Relaxed structures: CrV2MoO6

In CrV2MoO6, one Mo atom in 4 was replaced by Al or In. All runs used one cell of 40 atoms, in which the atoms and the lattice relaxed.

CrV2MoO6 (R3), spin-polarized, not the ground state, relaxed in r2SCAN (doubtful):
{"group": "R3", "cell": {"a": 5.026, "c": 14.085}, "sites": [["Cr", "3a", 0, 0, 0.9974], ["Mo", "3a", 0, 0, 0.4966], ["O", "9b", 0.011, 0.7034, 0.9034], ["O", "9b", 0.0138, 0.3454, 0.0655], ["V", "3a", 0, 0, 0.3043], ["V", "3a", 0, 0, 0.8035]]}

CrV2MoO6 (R3), spin-polarized, not the ground state, relaxed in PBEsol:
{"group": "R3", "cell": {"a": 4.797, "c": 14.49}, "sites": [["Cr", "3a", 0, 0, 0.9905], ["Mo", "3a", 0, 0, 0.4905], ["O", "9b", 0.0009, 0.331, 0.0645], ["O", "9b", 0.0051, 0.6502, 0.5701], ["V", "3a", 0, 0, 0.3139], ["V", "3a", 0, 0, 0.81]]}

CrV2MoO6 (R3), spin-polarized, not the ground state, relaxed in r2SCAN+rVV10 (doubtful):
{"group": "R3", "cell": {"a": 5.011, "c": 14.061}, "sites": [["Cr", "3a", 0, 0, 0.0026], ["Mo", "3a", 0, 0, 0.5035], ["O", "9b", 0.0017, 0.3219, 0.6012], ["O", "9b", 0.0364, 0.6779, 0.7632], ["V", "3a", 0, 0, 0.1964], ["V", "3a", 0, 0, 0.6955]]}

Al substituting for Mo in CrV2MoO6 (R3), 1 in 4, spin-polarized, not the ground state, relaxed in r2SCAN (doubtful):
{"group": "R3", "cell": {"a": 10.02, "c": 13.938}, "sites": [["Al", "3a", 0, 0, 0.4942], ["Cr", "3a", 0, 0, 0.0044], ["Cr", "9b", 0.1622, 0.8277, 0.3352], ["Mo", "9b", 0.0023, 0.4976, 0.5053], ["O", "9b", 0.0028, 0.6565, 0.0962], ["O", "9b", 0.0033, 0.8339, 0.9355], ["O", "9b", 0.0088, 0.3378, 0.9393], ["O", "9b", 0.0094, 0.158, 0.0975], ["O", "9b", 0.0187, 0.1764, 0.4341], ["O", "9b", 0.1522, 0.1508, 0.5939], ["O", "9b", 0.1679, 0.6748, 0.9347], ["O", "9b", 0.1738, 0.4866, 0.4288], ["V", "3a", 0, 0, 0.1967], ["V", "3a", 0, 0, 0.6913], ["V", "9b", 0.1674, 0.3361, 0.0289], ["V", "9b", 0.1675, 0.3358, 0.5301]]}

Al substituting for Mo in CrV2MoO6 (R3), 1 in 4, spin-polarized, not the ground state, relaxed in r2SCAN+rVV10 (doubtful):
{"group": "R3", "cell": {"a": 9.991, "c": 13.909}, "sites": [["Al", "3a", 0, 0, 0.4941], ["Cr", "3a", 0, 0, 0.0048], ["Cr", "9b", 0.1622, 0.8275, 0.3351], ["Mo", "9b", 0.0024, 0.4976, 0.5054], ["O", "9b", 0.0027, 0.6567, 0.0962], ["O", "9b", 0.003, 0.8339, 0.9358], ["O", "9b", 0.0082, 0.3376, 0.9393], ["O", "9b", 0.0095, 0.1583, 0.0977], ["O", "9b", 0.0187, 0.1765, 0.4339], ["O", "9b", 0.1525, 0.151, 0.5937], ["O", "9b", 0.1679, 0.6745, 0.9347], ["O", "9b", 0.1742, 0.4871, 0.4287], ["V", "3a", 0, 0, 0.1967], ["V", "3a", 0, 0, 0.691], ["V", "9b", 0.1674, 0.3362, 0.0288], ["V", "9b", 0.1677, 0.3363, 0.53]]}

In substituting for Mo in CrV2MoO6 (R3), 1 in 4, spin-polarized, not the ground state, relaxed in r2SCAN+rVV10 (doubtful):
{"group": "R3", "cell": {"a": 10.098, "c": 13.941}, "sites": [["Cr", "3a", 0, 0, 0.0053], ["Cr", "9b", 0.1643, 0.827, 0.3348], ["In", "3a", 0, 0, 0.4865], ["Mo", "9b", 0.002, 0.5, 0.5051], ["O", "9b", 0.0047, 0.8373, 0.9352], ["O", "9b", 0.0059, 0.657, 0.0963], ["O", "9b", 0.0069, 0.8443, 0.6], ["O", "9b", 0.008, 0.1561, 0.0978], ["O", "9b", 0.0088, 0.3363, 0.9375], ["O", "9b", 0.0188, 0.1983, 0.4305], ["O", "9b", 0.1685, 0.6745, 0.9367], ["O", "9b", 0.1758, 0.4908, 0.4296], ["V", "3a", 0, 0, 0.1981], ["V", "3a", 0, 0, 0.6925], ["V", "9b", 0.0025, 0.499, 0.6934], ["V", "9b", 0.1706, 0.3424, 0.5308]]}
